Relaxed structures: Cs2Mn3Se4

One point defect at a time was put into Cs2Mn3Se4: Mn vacancy (site 1 of 2); Se vacancy; Mn interstitial. The perfect cell has 36 atoms. Its lattice was held, and the atoms relaxed.

Cs2Mn3Se4 (Ibam), spin-polarized, not the ground state, relaxed in r2SCAN:
{"group": "Ibam", "cell": {"a": 6.286, "b": 12.123, "c": 14.669}, "sites": [["Cs", "8j", 0.2327, 0.3801, 0], ["Mn", "4a", 0, 0, 0.25], ["Mn", "8g", 0, 0.2715, 0.25], ["Se", "16k", 0.2205, 0.1334, 0.1514]]}

Cs2Mn3Se4 (started in Ibam), spin-polarized, not the ground state, relaxed in PBEsol (doubtful: it relaxed to a cell whose proportions differ from the given one's by over 8%):
{"group": "C2/m", "cell": {"a": 13.463, "b": 14.269, "c": 6.178, "beta": 117.31}, "sites": [["Cs", "4i", 0.1202, 0, 0.3872], ["Cs", "4i", 0.1203, 0.5, 0.8532], ["Mn", "4g", 0, 0.25, 0], ["Mn", "8j", 0.2299, 0.25, 0.7299], ["Se", "8j", 0.1328, 0.1499, 0.9112], ["Se", "8j", 0.1328, 0.3501, 0.3544]]}

A neutral Mn vacancy (site 1 of 2) in Cs2Mn3Se4 (Ibam), 36-atom cell, spin-polarized, not the ground state, relaxed in r2SCAN:
{"group": "C2", "cell": {"a": 13.656, "b": 14.669, "c": 12.573, "beta": 117.41}, "sites": [["Cs", "4c", 0.1133, 0.5127, 0.9271], ["Cs", "4c", 0.1162, 0.9891, 0.1864], ["Cs", "4c", 0.1189, 0.997, 0.6938], ["Cs", "4c", 0.1217, 0.5008, 0.4276], ["Mn", "2a", 0, 0.2506, 0], ["Mn", "2b", 0, 0.2487, 0.5], ["Mn", "2b", 0, 0.7484, 0.5], ["Mn", "4c", 0.2256, 0.2482, 0.3627], ["Mn", "4c", 0.2331, 0.7556, 0.8656], ["Mn", "4c", 0.2332, 0.7448, 0.367], ["Mn", "4c", 0.2395, 0.2516, 0.8704], ["Se", "4c", 0.1277, 0.348, 0.1787], ["Se", "4c", 0.1284, 0.1499, 0.4509], ["Se", "4c", 0.1327, 0.3453, 0.6763], ["Se", "4c", 0.1332, 0.1558, 0.9563], ["Se", "4c", 0.1359, 0.844, 0.4572], ["Se", "4c", 0.1363, 0.6534, 0.6798], ["Se", "4c", 0.1475, 0.6496, 0.1871], ["Se", "4c", 0.1511, 0.8553, 0.9598]]}

A neutral Mn vacancy (site 1 of 2) in Cs2Mn3Se4 (Ibam), 36-atom cell, spin-polarized, not the ground state, relaxed in PBEsol (doubtful: it relaxed to a cell whose proportions differ from the given one's by over 8%):
{"group": "C2", "cell": {"a": 13.463, "b": 14.269, "c": 12.355, "beta": 117.31}, "sites": [["Cs", "4c", 0.1141, 0.5132, 0.9279], ["Cs", "4c", 0.1164, 0.9883, 0.1864], ["Cs", "4c", 0.12, 0.9965, 0.6942], ["Cs", "4c", 0.122, 0.5015, 0.4279], ["Mn", "2a", 0, 0.2505, 0], ["Mn", "2b", 0, 0.2486, 0.5], ["Mn", "2b", 0, 0.7483, 0.5], ["Mn", "4c", 0.2265, 0.2484, 0.363], ["Mn", "4c", 0.2351, 0.7557, 0.8669], ["Mn", "4c", 0.2354, 0.7449, 0.3678], ["Mn", "4c", 0.2385, 0.2513, 0.8699], ["Se", "4c", 0.1267, 0.3494, 0.1786], ["Se", "4c", 0.1275, 0.1487, 0.4499], ["Se", "4c", 0.1313, 0.3464, 0.6761], ["Se", "4c", 0.132, 0.1543, 0.9553], ["Se", "4c", 0.1356, 0.8449, 0.4566], ["Se", "4c", 0.1361, 0.6525, 0.6801], ["Se", "4c", 0.1464, 0.6497, 0.1867], ["Se", "4c", 0.1507, 0.8556, 0.9602]]}

A neutral Se vacancy in Cs2Mn3Se4 (Ibam), 36-atom cell, spin-polarized, not the ground state, relaxed in r2SCAN:
35
Lattice="-3.1432 6.0613 7.3343 3.1432 -6.0613 7.3343 12.5727 0 0" pbc="T T T"
Se 7.458 -1.801 2.212
Se 4.948 1.663 2.235
Se 1.439 -1.685 2.267
Se 11.206 1.613 2.26
Mn 9.31 -2.812 3.642
Mn 6.283 -0.039 3.659
Mn 12.591 -0.04 3.68
Mn 3.174 2.772 3.692
Mn 9.478 2.904 3.652
Mn 3.166 -2.841 3.789
Se 7.721 1.638 5.025
Se 11.118 -1.646 5.063
Se 1.408 1.593 5.146
Se 4.896 -1.604 5.156
Cs 1.69 -1.497 7.316
Cs 7.958 -1.475 7.297
Cs 4.708 1.438 7.257
Cs 10.82 1.46 7.27
Cs 1.433 4.636 7.335
Cs 7.775 4.614 7.323
Cs 4.82 -4.605 7.383
Cs 11.097 -4.597 7.381
Se 7.638 1.611 9.546
Se 4.911 -1.637 9.558
Se 11.307 -1.42 9.612
Mn 3.178 -2.782 11.029
Mn 9.501 -2.679 10.958
Mn 6.266 -0.003 11.012
Mn 0.297 0.313 10.983
Mn 2.815 2.533 10.981
Mn 9.407 2.728 11.011
Se 7.703 -1.598 12.439
Se 1.463 -1.526 12.433
Se 4.788 1.571 12.405
Se 11.148 1.588 12.494

A neutral Se vacancy in Cs2Mn3Se4 (Ibam), 36-atom cell, spin-polarized, not the ground state, relaxed in PBEsol (doubtful: it relaxed to a cell whose proportions differ from the given one's by over 8%):
35
Lattice="-3.0888 5.9812 7.1345 3.0888 -5.9812 7.1345 12.3552 0 0" pbc="T T T"
Se 7.369 -1.739 2.124
Se 4.829 1.628 2.149
Se 1.474 -1.694 2.169
Se 11 1.523 2.158
Mn 9.179 -2.818 3.542
Mn 6.189 0.003 3.543
Mn 9.333 2.865 3.518
Mn 0.057 -0.055 3.564
Mn 3.102 2.791 3.59
Mn 3.101 -2.811 3.74
Se 10.924 -1.603 4.934
Se 7.619 1.604 4.899
Se 4.768 -1.523 5.018
Se 1.406 1.545 5.023
Cs 4.658 1.446 7.041
Cs 10.624 1.457 6.991
Cs 7.833 -1.45 7.131
Cs 1.427 4.575 7.087
Cs 4.742 -4.55 7.189
Cs 10.883 -4.539 7.163
Cs 1.648 -1.459 7.184
Cs 7.639 4.521 7.164
Se 7.532 1.573 9.249
Se 4.799 -1.596 9.264
Se 11.054 -1.446 9.263
Mn 3.121 -2.836 10.695
Mn 9.326 -2.714 10.66
Mn 6.179 -0.017 10.684
Mn 9.226 2.751 10.684
Mn 12.287 0.087 10.839
Mn 2.978 2.787 10.871
Se 1.471 -1.462 12.03
Se 7.6 -1.558 12.111
Se 4.729 1.514 12.098
Se 10.922 1.612 12.2

A neutral Mn interstitial in Cs2Mn3Se4 (Ibam), 36-atom cell, spin-polarized, not the ground state, relaxed in r2SCAN:
{"group": "C2", "cell": {"a": 13.656, "b": 14.669, "c": 12.573, "beta": 117.41}, "sites": [["Cs", "4c", 0.1197, 0.5036, 0.6765], ["Cs", "4c", 0.1197, 0.999, 0.4419], ["Cs", "4c", 0.1233, 0.9958, 0.9434], ["Cs", "4c", 0.1234, 0.5022, 0.1812], ["Mn", "2a", 0, 0.2494, 0], ["Mn", "4c", 0.0006, 0.2497, 0.2596], ["Mn", "4c", 0.0053, 0.7502, 0.2529], ["Mn", "4c", 0.2263, 0.2507, 0.6122], ["Mn", "4c", 0.2324, 0.746, 0.1127], ["Mn", "4c", 0.2338, 0.7533, 0.6215], ["Mn", "4c", 0.2431, 0.2486, 0.1221], ["Se", "4c", 0.1234, 0.1557, 0.1927], ["Se", "4c", 0.1245, 0.344, 0.9314], ["Se", "4c", 0.1266, 0.6499, 0.9252], ["Se", "4c", 0.1274, 0.8494, 0.7021], ["Se", "4c", 0.1322, 0.3517, 0.4272], ["Se", "4c", 0.1329, 0.1497, 0.7042], ["Se", "4c", 0.1379, 0.6534, 0.4337], ["Se", "4c", 0.1381, 0.8474, 0.2043]]}

A neutral Mn interstitial in Cs2Mn3Se4 (Ibam), 36-atom cell, spin-polarized, not the ground state, relaxed in PBEsol (doubtful: it relaxed to a cell whose proportions differ from the given one's by over 8%):
{"group": "C2", "cell": {"a": 13.463, "b": 14.269, "c": 12.355, "beta": 117.31}, "sites": [["Cs", "4c", 0.1195, 0.5032, 0.1772], ["Cs", "4c", 0.1203, 0.9992, 0.9416], ["Cs", "4c", 0.1236, 0.9954, 0.4432], ["Cs", "4c", 0.1242, 0.5024, 0.6817], ["Mn", "2b", 0, 0.2492, 0.5], ["Mn", "4c", 0.0003, 0.2502, 0.7584], ["Mn", "4c", 0.0056, 0.75, 0.7523], ["Mn", "4c", 0.2279, 0.2506, 0.1141], ["Mn", "4c", 0.2351, 0.7461, 0.6133], ["Mn", "4c", 0.2355, 0.754, 0.1218], ["Mn", "4c", 0.2461, 0.2493, 0.623], ["Se", "4c", 0.1241, 0.3456, 0.4331], ["Se", "4c", 0.1242, 0.1534, 0.6916], ["Se", "4c", 0.1259, 0.6483, 0.4259], ["Se", "4c", 0.126, 0.8504, 0.2002], ["Se", "4c", 0.1314, 0.1481, 0.2035], ["Se", "4c", 0.1316, 0.353, 0.928], ["Se", "4c", 0.1375, 0.8486, 0.7028], ["Se", "4c", 0.1377, 0.6524, 0.9344]]}
